Crystal record: Al2VO5 (I41/amd)

The starting structure is that of Fe2PO5 (I41/amd), with P replaced by V, and Fe replaced by Al.

Method
VASP relaxed the atoms and the lattice in PBE+U, with PBE PAW potentials (O, Al, V_pv), a 520 eV cutoff, Gaussian smearing of 0.05 eV, U = 3.25 eV on V d and 5×5×5 k-points along the computed cell's own vectors. r2SCAN was run once at that geometry, with no U, from the same starting spins. The spins are collinear and spin–orbit coupling is left out, so no moment has an orbital part. An atom's moment is the part within a sphere round it, so the atoms' moments needn't add up to the cell's. In a test, such moments on V to Ni lay typically 0.2 to 0.4 μB from measured ordered moments. In a test, a search of spin orders like the one below ended with antiparallel spins for three in four known antiferromagnets, and with parallel ones for seven in eight ferromagnets.

Computing times, on virtual CPUs of a shared Intel Xeon server
Method | k-points | Work | Runs | Total CPU time
PBE+U (VASP) | 5×5×5 | 1 cell of 16 atoms, relaxed | 6 | 23 min
r2SCAN (VASP) | 5×5×5 | 1 cell of 16 atoms, fixed geometry | 1 | 13 min
A total includes any relaxation, mostly from another method's geometry, and further runs for band edges, spin states, other properties or references, whose cells and meshes can differ.

A machine-learned potential finds that the relaxed structure, once disturbed, distorts and gains about 61 meV per atom or more. The PBE+U formation energy is against the pure elements, each relaxed by the same method but with no U on V. It includes the fitted corrections of Wang et al. (2021) that the Materials Project uses: −0.687 eV for each O and −1.700 eV for each V. In a test on known compounds, such values lay typically 0.05 eV per atom from measured enthalpies, and over 0.18 in one case of ten. It doesn't show whether the crystal is stable against other compounds.

Structure
The crystal is tetragonal (I41/amd). Its 16-atom cell in extended XYZ format, in Å:
16
Lattice="-5.3674 0 0 0 5.3674 0 2.6837 -2.6837 -6.394" pbc="T T T"
O 0 2.684 -3.197
O -2.684 2.684 0
O 0 3.892 -1.023
O 1.209 2.684 -5.371
O -1.209 2.684 -5.371
O -2.684 1.475 -2.174
O 0 1.475 -1.023
O 1.209 0 -4.22
O -1.209 0 -4.22
O -2.684 3.892 -2.174
Al 0 1.342 -4.795
Al -1.342 2.684 -1.598
Al -4.026 2.684 -1.598
Al 0 -1.342 -4.795
V 0 0 0
V -2.684 0 -3.197

Spin moments in μB, in the same order of atoms:
PBE+U: 0.00 0.00 −0.02 −0.02 −0.02 0.02 −0.02 0.02 0.02 0.02 0.00 0.00 0.00 0.00 1.00 −1.00
r2SCAN: 0.00 0.00 −0.01 −0.01 −0.01 0.01 −0.01 0.01 0.01 0.01 0.00 0.00 0.00 0.00 0.97 −0.97

Results
Net spin moment of the 16-atom cell: PBE+U gives 0.00 μB, r2SCAN gives 0.00 μB
Formation energy: PBE+U gives −2.928 eV/atom
Volume: PBE+U gives 11.51 Å³ per atom

In PBE+U the state given has antiparallel spins that cancel, and a gap at the computed k-points. Its spins started with sizes of 3 μB on V. The crystal was first relaxed from a start with parallel spins, and one other pattern of signs was then tried at that geometry. That lay 2 meV per atom of V below the first state, so it was relaxed in its turn and is the one given. The first had parallel spins, with a net moment of 2.00 μB for this cell. So small a difference leaves the true order open. The relaxation kept the symmetry of the atoms and their starting spins. Any distortions of under 0.02 Å were then averaged out.